Relaxed structures: Hf2Pt2Se7Te

Hydrostatic pressure was applied to Hf2Pt2Se7Te. The atoms and the lattice relaxed at each pressure.

Hf2Pt2Se7Te (P3m1), relaxed in vdW-DF3-opt1 (Quantum ESPRESSO, second run):
{"group": "P3m1", "cell": {"a": 3.771, "c": 22.636}, "sites": [["Hf", "1a", 0, 0, 0.2404], ["Hf", "1a", 0, 0, 0.5072], ["Pt", "1a", 0, 0, 0.7576], ["Pt", "1a", 0, 0, 0.9926], ["Se", "1b", "1/3", "2/3", 0.0495], ["Se", "1b", "1/3", "2/3", 0.3084], ["Se", "1b", "1/3", "2/3", 0.5756], ["Se", "1c", "2/3", "1/3", 0.1717], ["Se", "1c", "2/3", "1/3", 0.439], ["Se", "1c", "2/3", "1/3", 0.6989], ["Se", "1c", "2/3", "1/3", 0.9367], ["Te", "1b", "1/3", "2/3", 0.8222]]}

Hf2Pt2Se7Te (P3m1), at 2 GPa, relaxed in r2SCAN+rVV10 (our DFT code):
{"group": "P3m1", "cell": {"a": 3.756, "c": 22.365}, "sites": [["Hf", "1a", 0, 0, 0.2409], ["Hf", "1a", 0, 0, 0.5069], ["Pt", "1a", 0, 0, 0.7578], ["Pt", "1a", 0, 0, 0.9928], ["Se", "1b", "1/3", "2/3", 0.0503], ["Se", "1b", "1/3", "2/3", 0.3098], ["Se", "1b", "1/3", "2/3", 0.5762], ["Se", "1c", "2/3", "1/3", 0.1713], ["Se", "1c", "2/3", "1/3", 0.4377], ["Se", "1c", "2/3", "1/3", 0.6981], ["Se", "1c", "2/3", "1/3", 0.9362], ["Te", "1b", "1/3", "2/3", 0.8221]]}

Hf2Pt2Se7Te (P3m1), at 2 GPa, relaxed in rVV10 (our DFT code):
{"group": "P3m1", "cell": {"a": 3.816, "c": 22.473}, "sites": [["Hf", "1a", 0, 0, 0.2416], ["Hf", "1a", 0, 0, 0.5062], ["Pt", "1a", 0, 0, 0.7557], ["Pt", "1a", 0, 0, 0.9945], ["Se", "1b", "1/3", "2/3", 0.0532], ["Se", "1b", "1/3", "2/3", 0.3111], ["Se", "1b", "1/3", "2/3", 0.5762], ["Se", "1c", "2/3", "1/3", 0.1714], ["Se", "1c", "2/3", "1/3", 0.4366], ["Se", "1c", "2/3", "1/3", 0.6951], ["Se", "1c", "2/3", "1/3", 0.9366], ["Te", "1b", "1/3", "2/3", 0.8217]]}

Hf2Pt2Se7Te (P3m1), at 4 GPa, relaxed in r2SCAN+rVV10 (our DFT code):
{"group": "P3m1", "cell": {"a": 3.737, "c": 21.829}, "sites": [["Hf", "1a", 0, 0, 0.2407], ["Hf", "1a", 0, 0, 0.5071], ["Pt", "1a", 0, 0, 0.7581], ["Pt", "1a", 0, 0, 0.9924], ["Se", "1b", "1/3", "2/3", 0.0513], ["Se", "1b", "1/3", "2/3", 0.3112], ["Se", "1b", "1/3", "2/3", 0.578], ["Se", "1c", "2/3", "1/3", 0.1694], ["Se", "1c", "2/3", "1/3", 0.4363], ["Se", "1c", "2/3", "1/3", 0.697], ["Se", "1c", "2/3", "1/3", 0.9345], ["Te", "1b", "1/3", "2/3", 0.8239]]}

Hf2Pt2Se7Te (P3m1), at 4 GPa, relaxed in rVV10 (our DFT code):
{"group": "P3m1", "cell": {"a": 3.793, "c": 21.979}, "sites": [["Hf", "1a", 0, 0, 0.2415], ["Hf", "1a", 0, 0, 0.5064], ["Pt", "1a", 0, 0, 0.7557], ["Pt", "1a", 0, 0, 0.9945], ["Se", "1b", "1/3", "2/3", 0.0545], ["Se", "1b", "1/3", "2/3", 0.3124], ["Se", "1b", "1/3", "2/3", 0.5781], ["Se", "1c", "2/3", "1/3", 0.1695], ["Se", "1c", "2/3", "1/3", 0.4354], ["Se", "1c", "2/3", "1/3", 0.6938], ["Se", "1c", "2/3", "1/3", 0.9353], ["Te", "1b", "1/3", "2/3", 0.8232]]}

Hf2Pt2Se7Te (P3m1), at 8 GPa, relaxed in r2SCAN+rVV10 (our DFT code):
{"group": "P3m1", "cell": {"a": 3.699, "c": 21.146}, "sites": [["Hf", "1a", 0, 0, 0.2406], ["Hf", "1a", 0, 0, 0.5072], ["Pt", "1a", 0, 0, 0.7574], ["Pt", "1a", 0, 0, 0.9927], ["Se", "1b", "1/3", "2/3", 0.0537], ["Se", "1b", "1/3", "2/3", 0.3132], ["Se", "1b", "1/3", "2/3", 0.5808], ["Se", "1c", "2/3", "1/3", 0.1667], ["Se", "1c", "2/3", "1/3", 0.4345], ["Se", "1c", "2/3", "1/3", 0.6946], ["Se", "1c", "2/3", "1/3", 0.933], ["Te", "1b", "1/3", "2/3", 0.8257]]}

Hf2Pt2Se7Te (P3m1), at 8 GPa, relaxed in rVV10 (our DFT code):
{"group": "P3m1", "cell": {"a": 3.748, "c": 21.352}, "sites": [["Hf", "1a", 0, 0, 0.2416], ["Hf", "1a", 0, 0, 0.5064], ["Pt", "1a", 0, 0, 0.7548], ["Pt", "1a", 0, 0, 0.9949], ["Se", "1b", "1/3", "2/3", 0.0567], ["Se", "1b", "1/3", "2/3", 0.3144], ["Se", "1b", "1/3", "2/3", 0.5807], ["Se", "1c", "2/3", "1/3", 0.1672], ["Se", "1c", "2/3", "1/3", 0.4337], ["Se", "1c", "2/3", "1/3", 0.6912], ["Se", "1c", "2/3", "1/3", 0.9339], ["Te", "1b", "1/3", "2/3", 0.8247]]}

Hf2Pt2Se7Te (P3m1), at 8 GPa, relaxed in vdW-DF3-opt1 (Quantum ESPRESSO, second run):
{"group": "P3m1", "cell": {"a": 3.682, "c": 20.853}, "sites": [["Hf", "1a", 0, 0, 0.2409], ["Hf", "1a", 0, 0, 0.5072], ["Pt", "1a", 0, 0, 0.7548], ["Pt", "1a", 0, 0, 0.9942], ["Se", "1b", "1/3", "2/3", 0.0563], ["Se", "1b", "1/3", "2/3", 0.3144], ["Se", "1b", "1/3", "2/3", 0.5828], ["Se", "1c", "2/3", "1/3", 0.1653], ["Se", "1c", "2/3", "1/3", 0.4338], ["Se", "1c", "2/3", "1/3", 0.6912], ["Se", "1c", "2/3", "1/3", 0.9332], ["Te", "1b", "1/3", "2/3", 0.826]]}
